V3Al3B5 (P63/mmc)

The starting structure is that of Hf3Al3C5 (P63/mmc), with Hf replaced by V, and C replaced by B.

Method
VASP relaxed the atoms and the lattice in PBE, with PBE PAW potentials (B, Al, V_pv), a 520 eV cutoff, Gaussian smearing of 0.1 eV and 9×9×1 k-points along the computed cell's own vectors. The spins are collinear and spin–orbit coupling is left out, so no moment has an orbital part. An atom's moment is the part within a sphere round it, so the atoms' moments needn't add up to the cell's.

Computing times, on virtual CPUs of a shared server
Method | k-points | Work | Runs | Total CPU time
PBE (VASP) | 9×9×1 | 1 cell of 22 atoms, relaxed | 5 | 45 min
A total includes any relaxation, mostly from another method's geometry, and further runs for band edges, spin states, other properties or references, whose cells and meshes can differ.

A machine-learned potential finds that the relaxed structure, once disturbed, distorts and gains about 286 meV per atom or more. The PBE formation energy is against the pure elements, each relaxed by the same method, and has no fitted corrections. In a test on known compounds, such values lay typically 0.05 eV per atom from measured enthalpies, and over 0.18 in one case of ten. It doesn't show whether the crystal is stable against other compounds.

Structure
The crystal is hexagonal, P63/mmc (No. 194), with a = 3.421 Å, c = 24.523 Å. These and the sites are of the conventional cell, and the computed one has 22 atoms.

Element | Site | Position | Spin moment in PBE (μB)
B | 4f | 1/3, 2/3, 0.0426 | 0.00
B | 4e | 0, 0, 0.1265 | 0.00
B | 2c | 1/3, 2/3, 1/4 | 0.00
Al | 4f | 1/3, 2/3, 0.1650 | 0.00
Al | 2b | 0, 0, 1/4 | 0.00
V | 4f | 2/3, 1/3, 0.0873 | 0.00
V | 2a | 0, 0, 0 | 0.00

Results
Net spin moment of the 22-atom cell: PBE gives 0.00 μB
Formation energy: PBE gives −0.005 eV/atom
Volume: PBE gives 11.30 Å³ per atom

In PBE the state given has no atom with a moment of 0.1 μB or more, and no gap or one of under 0.1 eV. Its spins started with sizes of 2.5 μB on V. The crystal was first relaxed from a start with parallel spins, and two other patterns of signs were then tried at that geometry. Both ended with much the same moments as the first. An order that wasn't tried may lie lower. The relaxation kept the symmetry of the atoms and their starting spins. Any distortions of under 0.02 Å were then averaged out.